Relaxed structures: TiPtGe

In TiPtGe, one Ti atom in 8 was replaced by Li, Ca or Co. All runs used one cell of 24 atoms, in which the atoms and the lattice relaxed.

Li substituting for Ti in TiPtGe (F-43m), 1 in 8, relaxed in r2SCAN (VASP):
{"group": "F-43m", "cell": {"a": 11.903}, "sites": [["Ge", "4c", 0.25, 0.25, 0.25], ["Ge", "4d", 0.25, 0.25, 0.75], ["Ge", "24f", 0, 0, 0.2478], ["Li", "4a", 0, 0, 0], ["Pt", "16e", 0.1248, 0.1248, 0.6248], ["Pt", "16e", 0.1274, 0.1274, 0.1274], ["Ti", "4b", 0, 0, 0.5], ["Ti", "24g", 0.0023, 0.25, 0.75]]}

Li substituting for Ti in TiPtGe (F-43m), 1 in 8, relaxed in PBEsol (VASP):
{"group": "F-43m", "cell": {"a": 11.842}, "sites": [["Ge", "4c", 0.25, 0.25, 0.25], ["Ge", "4d", 0.25, 0.25, 0.75], ["Ge", "24f", 0, 0, 0.2479], ["Li", "4a", 0, 0, 0], ["Pt", "16e", 0.1247, 0.1247, 0.6247], ["Pt", "16e", 0.1272, 0.1272, 0.1272], ["Ti", "4b", 0, 0, 0.5], ["Ti", "24g", 0.0022, 0.25, 0.75]]}

Ca substituting for Ti in TiPtGe (F-43m), 1 in 8, relaxed in r2SCAN (VASP):
{"group": "F-43m", "cell": {"a": 12.011}, "sites": [["Ca", "4a", 0, 0, 0], ["Ge", "4c", 0.25, 0.25, 0.25], ["Ge", "4d", 0.25, 0.25, 0.75], ["Ge", "24f", 0, 0, 0.2534], ["Pt", "16e", 0.125, 0.125, 0.625], ["Pt", "16e", 0.1315, 0.1315, 0.1315], ["Ti", "4b", 0, 0, 0.5], ["Ti", "24g", 0.0019, 0.25, 0.75]]}

Ca substituting for Ti in TiPtGe (F-43m), 1 in 8, relaxed in PBEsol (VASP):
{"group": "F-43m", "cell": {"a": 11.945}, "sites": [["Ca", "4a", 0, 0, 0], ["Ge", "4c", 0.25, 0.25, 0.25], ["Ge", "4d", 0.25, 0.25, 0.75], ["Ge", "24f", 0, 0, 0.2532], ["Pt", "16e", 0.1251, 0.1251, 0.6251], ["Pt", "16e", 0.1311, 0.1311, 0.1311], ["Ti", "4b", 0, 0, 0.5], ["Ti", "24g", 0.002, 0.25, 0.75]]}

Co substituting for Ti in TiPtGe (F-43m), 1 in 8, spin-polarized, relaxed in r2SCAN (VASP):
{"group": "F-43m", "cell": {"a": 11.884}, "sites": [["Co", "4a", 0, 0, 0], ["Ge", "4c", 0.25, 0.25, 0.25], ["Ge", "4d", 0.25, 0.25, 0.75], ["Ge", "24f", 0, 0, 0.2487], ["Pt", "16e", 0.1249, 0.1249, 0.6249], ["Pt", "16e", 0.1257, 0.1257, 0.1257], ["Ti", "4b", 0, 0, 0.5], ["Ti", "24g", 0.0009, 0.25, 0.75]]}

Co substituting for Ti in TiPtGe (F-43m), 1 in 8, spin-polarized, relaxed in PBEsol (VASP):
{"group": "F-43m", "cell": {"a": 11.817}, "sites": [["Co", "4a", 0, 0, 0], ["Ge", "4c", 0.25, 0.25, 0.25], ["Ge", "4d", 0.25, 0.25, 0.75], ["Ge", "24f", 0, 0, 0.2479], ["Pt", "16e", 0.1249, 0.1249, 0.6249], ["Pt", "16e", 0.1254, 0.1254, 0.1254], ["Ti", "4b", 0, 0, 0.5], ["Ti", "24g", 0.0006, 0.25, 0.75]]}
